BaSrIn2O5 (Cc)

The starting structure is that of Ba2In2O5 (Ima2), with half of the Ba replaced by Sr in one ordered arrangement.

Our DFT code relaxed the cell in PBE, with our DFT code's soft PAW datasets, plane waves to 420 eV, Gaussian smearing of 0.02 eV. That geometry also served for the hybrid HSE06@PBE (GPAW). A copy was also relaxed with the machine-learned potential SevenNet-0.

Computing times, on virtual CPUs of a shared Intel Xeon (Granite Rapids) server
Method | k-points | One run
PBE (our DFT code) | 4×4×4 | 74 s on 1 CPU
r2SCAN (our DFT code) | 4×4×4 | 2.2 min on 1 CPU
HSE06@PBE (GPAW) | 2×2×2 | not given
SevenNet-0 | n/a | under 1 s on 1 CPU
One run is the wall time to compute the 18-atom cell from scratch, at fixed geometry with those k-points, plus any analysis of its bands, orbitals and charges, which differs between methods.

The crystal is monoclinic (Cc). Its primitive cell in POSCAR format:
BaSrIn2O5
1.0
8.6819 -3.0874 -0.0001
8.6819 3.0874 -0.0001
-1.9926 0 5.637
O Sr In Ba
10 2 4 2
Direct
0.1187 0.8641 0.6046
0.8641 0.1187 0.1046
0.8066 0.4182 0.819
0.2237 0.5567 0.0588
0.4182 0.8066 0.319
0.5567 0.2237 0.5588
0.7584 0.7773 0.7503
0.2439 0.2404 0.7171
0.2404 0.2439 0.2171
0.7773 0.7584 0.2503
0.134 0.5782 0.5964
0.5782 0.134 0.0964
0.181 0.8111 0.2578
0.8111 0.181 0.7578
0.0038 0.505 0.9793
0.505 0.0038 0.4793
0.872 0.407 0.3701
0.407 0.872 0.8701

Property | PBE | HSE06@PBE | SevenNet-0
Band gap (eV) | 1.03 | 2.22 | n/a
Formation energy (eV/atom) | −2.068 | n/a | −2.123
Volume per atom (Å³) | 16.79 | n/a | 16.93
Bulk modulus (GPa) | 93 | n/a | 96
Harmonic-mean electron mass (m_e) | 0.271 | n/a | n/a

In PBE the gap is direct; the valence edge is mainly O p; the conduction edge is mainly In s, O s and O p.

At 0 K, PBE finds no imaginary vibration at the zone centre.